Relaxed structures: Ti2CN

In Ti2CN, one Ti atom in 24 (site 6 of 6) was replaced by V, Mn or Hf. All runs used one cell of 48 atoms, in which the atoms and the lattice relaxed.

V substituting for Ti (site 6 of 6) in Ti2CN (P3m1), 1 in 24, spin-polarized, relaxed in r2SCAN:
{"group": "P3m1", "cell": {"a": 6.048, "c": 14.829}, "sites": [["C", "1a", 0, 0, 0.0802], ["C", "1a", 0, 0, 0.5845], ["C", "1c", "2/3", "1/3", 0.2519], ["C", "3d", 0, 0.5, 0.5843], ["C", "3d", 0.1667, 0.3334, 0.2517], ["C", "3d", 0.5, 0, 0.0804], ["N", "1b", "1/3", "2/3", 0.4175], ["N", "1b", "1/3", "2/3", 0.9133], ["N", "1c", "2/3", "1/3", 0.7526], ["N", "3d", 0.1682, 0.3365, 0.7521], ["N", "3d", 0.3332, 0.1666, 0.4178], ["N", "3d", 0.3363, 0.1682, 0.9137], ["Ti", "1a", 0, 0, 0.3326], ["Ti", "1b", "1/3", "2/3", 0.1658], ["Ti", "1b", "1/3", "2/3", 0.6656], ["Ti", "1c", "2/3", "1/3", 0.0014], ["Ti", "1c", "2/3", "1/3", 0.5024], ["Ti", "3d", 0.1661, 0.3321, 0.9993], ["Ti", "3d", 0.1664, 0.3327, 0.5025], ["Ti", "3d", 0.332, 0.166, 0.6678], ["Ti", "3d", 0.3328, 0.1664, 0.1658], ["Ti", "3d", 0.5, 0, 0.3323], ["Ti", "3d", 0.5001, 0.0003, 0.8323], ["V", "1a", 0, 0, 0.8324]]}

V substituting for Ti (site 6 of 6) in Ti2CN (P3m1), 1 in 24, spin-polarized, relaxed in PBEsol:
{"group": "P3m1", "cell": {"a": 6.002, "c": 14.708}, "sites": [["C", "1a", 0, 0, 0.0803], ["C", "1a", 0, 0, 0.5847], ["C", "1c", "2/3", "1/3", 0.2515], ["C", "3d", 0.0003, 0.5001, 0.5846], ["C", "3d", 0.1667, 0.3334, 0.2513], ["C", "3d", 0.5002, 0.0003, 0.0804], ["N", "1b", "1/3", "2/3", 0.4177], ["N", "1b", "1/3", "2/3", 0.9135], ["N", "1c", "2/3", "1/3", 0.7524], ["N", "3d", 0.1668, 0.3335, 0.7524], ["N", "3d", 0.3329, 0.1664, 0.9134], ["N", "3d", 0.3333, 0.1667, 0.4178], ["Ti", "1a", 0, 0, 0.333], ["Ti", "1b", "1/3", "2/3", 0.1656], ["Ti", "1b", "1/3", "2/3", 0.6672], ["Ti", "1c", "2/3", "1/3", 0.5023], ["Ti", "1c", "2/3", "1/3", 0.9999], ["Ti", "3d", 0.1659, 0.3318, 0.9985], ["Ti", "3d", 0.1665, 0.3329, 0.5023], ["Ti", "3d", 0.3316, 0.1658, 0.6685], ["Ti", "3d", 0.333, 0.1665, 0.1657], ["Ti", "3d", 0.5, 0, 0.3328], ["Ti", "3d", 0.5001, 0.0002, 0.8324], ["V", "1a", 0, 0, 0.8317]]}

V substituting for Ti (site 6 of 6) in Ti2CN (P3m1), 1 in 24, spin-polarized, relaxed in HSE06:
{"group": "P3m1", "cell": {"a": 6.017, "c": 14.75}, "sites": [["C", "1a", 0, 0, 0.0802], ["C", "1a", 0, 0, 0.5843], ["C", "1c", "2/3", "1/3", 0.2521], ["C", "3d", 0.0003, 0.5002, 0.0805], ["C", "3d", 0.1667, 0.3335, 0.2518], ["C", "3d", 0.5001, 0.0002, 0.5841], ["N", "1b", "1/3", "2/3", 0.4172], ["N", "1b", "1/3", "2/3", 0.9133], ["N", "1c", "2/3", "1/3", 0.7527], ["N", "3d", 0.1698, 0.3396, 0.7516], ["N", "3d", 0.3333, 0.1667, 0.4177], ["N", "3d", 0.3398, 0.1699, 0.9144], ["Ti", "1a", 0, 0, 0.3325], ["Ti", "1b", "1/3", "2/3", 0.166], ["Ti", "1b", "1/3", "2/3", 0.6645], ["Ti", "1c", "2/3", "1/3", 0.0021], ["Ti", "1c", "2/3", "1/3", 0.5022], ["Ti", "3d", 0.0001, 0.5, 0.332], ["Ti", "3d", 0.1661, 0.3322, 0.9995], ["Ti", "3d", 0.1661, 0.3323, 0.5027], ["Ti", "3d", 0.3321, 0.1661, 0.6677], ["Ti", "3d", 0.3327, 0.1664, 0.1659], ["Ti", "3d", 0.5002, 0.0004, 0.832], ["V", "1a", 0, 0, 0.8332]]}

Mn substituting for Ti (site 6 of 6) in Ti2CN (P3m1), 1 in 24, spin-polarized, relaxed in r2SCAN:
{"group": "P3m1", "cell": {"a": 6.058, "c": 14.848}, "sites": [["C", "1a", 0, 0, 0.0805], ["C", "1a", 0, 0, 0.5841], ["C", "1c", "2/3", "1/3", 0.2521], ["C", "3d", 0.0009, 0.5005, 0.081], ["C", "3d", 0.1667, 0.3334, 0.2519], ["C", "3d", 0.5003, 0.0007, 0.5837], ["Mn", "1a", 0, 0, 0.8336], ["N", "1b", "1/3", "2/3", 0.4172], ["N", "1b", "1/3", "2/3", 0.9135], ["N", "1c", "2/3", "1/3", 0.7524], ["N", "3d", 0.1711, 0.3422, 0.7508], ["N", "3d", 0.3332, 0.1666, 0.4175], ["N", "3d", 0.3428, 0.1714, 0.9151], ["Ti", "1a", 0, 0, 0.3326], ["Ti", "1b", "1/3", "2/3", 0.1663], ["Ti", "1b", "1/3", "2/3", 0.6642], ["Ti", "1c", "2/3", "1/3", 0.0024], ["Ti", "1c", "2/3", "1/3", 0.5019], ["Ti", "3d", 0, 0.5, 0.3322], ["Ti", "3d", 0.1663, 0.3326, 0.5022], ["Ti", "3d", 0.1665, 0.333, 0.0001], ["Ti", "3d", 0.3328, 0.1664, 0.667], ["Ti", "3d", 0.3328, 0.1664, 0.1661], ["Ti", "3d", 0.5002, 0.0004, 0.8322]]}

Mn substituting for Ti (site 6 of 6) in Ti2CN (P3m1), 1 in 24, spin-polarized, relaxed in PBEsol:
{"group": "P3m1", "cell": {"a": 5.994, "c": 14.701}, "sites": [["C", "1a", 0, 0, 0.0799], ["C", "1a", 0, 0, 0.5851], ["C", "1c", "2/3", "1/3", 0.2515], ["C", "3d", 0.0008, 0.5004, 0.5852], ["C", "3d", 0.1668, 0.3336, 0.2511], ["C", "3d", 0.5004, 0.0009, 0.0799], ["Mn", "1a", 0, 0, 0.833], ["N", "1b", "1/3", "2/3", 0.4176], ["N", "1b", "1/3", "2/3", 0.9133], ["N", "1c", "2/3", "1/3", 0.7526], ["N", "3d", 0.1661, 0.3323, 0.7531], ["N", "3d", 0.3321, 0.1661, 0.9128], ["N", "3d", 0.3333, 0.1666, 0.4179], ["Ti", "1a", 0, 0, 0.3333], ["Ti", "1b", "1/3", "2/3", 0.1656], ["Ti", "1b", "1/3", "2/3", 0.6651], ["Ti", "1c", "2/3", "1/3", 0.0013], ["Ti", "1c", "2/3", "1/3", 0.5023], ["Ti", "3d", 0.1654, 0.3309, 0.9974], ["Ti", "3d", 0.1661, 0.3323, 0.5023], ["Ti", "3d", 0.3308, 0.1654, 0.6694], ["Ti", "3d", 0.3324, 0.1662, 0.1656], ["Ti", "3d", 0.5001, 0.0001, 0.3328], ["Ti", "3d", 0.5001, 0.0001, 0.8324]]}

Mn substituting for Ti (site 6 of 6) in Ti2CN (P3m1), 1 in 24, spin-polarized, relaxed in HSE06:
{"group": "P3m1", "cell": {"a": 6.027, "c": 14.769}, "sites": [["C", "1a", 0, 0, 0.0805], ["C", "1a", 0, 0, 0.5839], ["C", "1c", "2/3", "1/3", 0.2522], ["C", "3d", 0.0013, 0.5006, 0.0812], ["C", "3d", 0.1667, 0.3334, 0.252], ["C", "3d", 0.5005, 0.0009, 0.5835], ["Mn", "1a", 0, 0, 0.8337], ["N", "1b", "1/3", "2/3", 0.417], ["N", "1b", "1/3", "2/3", 0.9135], ["N", "1c", "2/3", "1/3", 0.7524], ["N", "3d", 0.1723, 0.3447, 0.7504], ["N", "3d", 0.3332, 0.1666, 0.4174], ["N", "3d", 0.3454, 0.1727, 0.9157], ["Ti", "1a", 0, 0, 0.3324], ["Ti", "1b", "1/3", "2/3", 0.1665], ["Ti", "1b", "1/3", "2/3", 0.6638], ["Ti", "1c", "2/3", "1/3", 0.0028], ["Ti", "1c", "2/3", "1/3", 0.5018], ["Ti", "3d", 0.0001, 0.5, 0.332], ["Ti", "3d", 0.1662, 0.3324, 0.5024], ["Ti", "3d", 0.1666, 0.3332, 0.0004], ["Ti", "3d", 0.3328, 0.1664, 0.1661], ["Ti", "3d", 0.333, 0.1665, 0.6669], ["Ti", "3d", 0.5002, 0.0005, 0.8319]]}

Hf substituting for Ti (site 6 of 6) in Ti2CN (P3m1), 1 in 24, relaxed in r2SCAN:
{"group": "P3m1", "cell": {"a": 6.074, "c": 14.884}, "sites": [["C", "1a", 0, 0, 0.0817], ["C", "1a", 0, 0, 0.583], ["C", "1c", "2/3", "1/3", 0.2522], ["C", "3d", 0.0007, 0.5003, 0.0819], ["C", "3d", 0.1666, 0.3332, 0.2523], ["C", "3d", 0.5003, 0.0005, 0.5828], ["Hf", "1a", 0, 0, 0.8328], ["N", "1b", "1/3", "2/3", 0.4172], ["N", "1b", "1/3", "2/3", 0.9143], ["N", "1c", "2/3", "1/3", 0.7515], ["N", "3d", 0.1698, 0.3395, 0.7503], ["N", "3d", 0.3333, 0.1666, 0.4171], ["N", "3d", 0.3397, 0.1699, 0.9155], ["Ti", "1a", 0, 0, 0.3323], ["Ti", "1b", "1/3", "2/3", 0.167], ["Ti", "1b", "1/3", "2/3", 0.6655], ["Ti", "1c", "2/3", "1/3", 0.0014], ["Ti", "1c", "2/3", "1/3", 0.5013], ["Ti", "3d", 0, 0.5, 0.8321], ["Ti", "3d", 0.1667, 0.3334, 0.5016], ["Ti", "3d", 0.168, 0.336, 0.0027], ["Ti", "3d", 0.3334, 0.1667, 0.1667], ["Ti", "3d", 0.3361, 0.1681, 0.6645], ["Ti", "3d", 0.5, 0, 0.3324]]}

Hf substituting for Ti (site 6 of 6) in Ti2CN (P3m1), 1 in 24, relaxed in PBEsol:
{"group": "P3m1", "cell": {"a": 6.031, "c": 14.774}, "sites": [["C", "1a", 0, 0, 0.082], ["C", "1a", 0, 0, 0.583], ["C", "1c", "2/3", "1/3", 0.252], ["C", "3d", 0.0007, 0.5004, 0.0823], ["C", "3d", 0.1666, 0.3332, 0.2521], ["C", "3d", 0.5003, 0.0006, 0.5826], ["Hf", "1a", 0, 0, 0.8328], ["N", "1b", "1/3", "2/3", 0.4172], ["N", "1b", "1/3", "2/3", 0.9146], ["N", "1c", "2/3", "1/3", 0.7512], ["N", "3d", 0.1701, 0.3402, 0.7498], ["N", "3d", 0.3333, 0.1666, 0.4171], ["N", "3d", 0.3403, 0.1702, 0.9161], ["Ti", "1a", 0, 0, 0.3327], ["Ti", "1b", "1/3", "2/3", 0.167], ["Ti", "1b", "1/3", "2/3", 0.6657], ["Ti", "1c", "2/3", "1/3", 0.0011], ["Ti", "1c", "2/3", "1/3", 0.501], ["Ti", "3d", 0.1667, 0.3333, 0.5012], ["Ti", "3d", 0.1679, 0.3358, 0.002], ["Ti", "3d", 0.3334, 0.1667, 0.1668], ["Ti", "3d", 0.3359, 0.1679, 0.665], ["Ti", "3d", 0.5, 0, 0.8322], ["Ti", "3d", 0.5, 0, 0.3328]]}

Hf substituting for Ti (site 6 of 6) in Ti2CN (P3m1), 1 in 24, relaxed in HSE06:
{"group": "P3m1", "cell": {"a": 6.041, "c": 14.797}, "sites": [["C", "1a", 0, 0, 0.0817], ["C", "1a", 0, 0, 0.5829], ["C", "1c", "2/3", "1/3", 0.2523], ["C", "3d", 0.0008, 0.5004, 0.082], ["C", "3d", 0.1666, 0.3333, 0.2524], ["C", "3d", 0.5003, 0.0007, 0.5826], ["Hf", "1a", 0, 0, 0.8327], ["N", "1b", "1/3", "2/3", 0.4172], ["N", "1b", "1/3", "2/3", 0.9142], ["N", "1c", "2/3", "1/3", 0.7515], ["N", "3d", 0.1704, 0.3407, 0.75], ["N", "3d", 0.3332, 0.1666, 0.4171], ["N", "3d", 0.3408, 0.1704, 0.9158], ["Ti", "1a", 0, 0, 0.3322], ["Ti", "1b", "1/3", "2/3", 0.167], ["Ti", "1b", "1/3", "2/3", 0.6654], ["Ti", "1c", "2/3", "1/3", 0.0015], ["Ti", "1c", "2/3", "1/3", 0.5016], ["Ti", "3d", 0, 0.5, 0.8319], ["Ti", "3d", 0.1667, 0.3334, 0.5018], ["Ti", "3d", 0.168, 0.336, 0.0028], ["Ti", "3d", 0.3334, 0.1667, 0.1667], ["Ti", "3d", 0.3361, 0.1681, 0.6646], ["Ti", "3d", 0.5, 0, 0.3322]]}
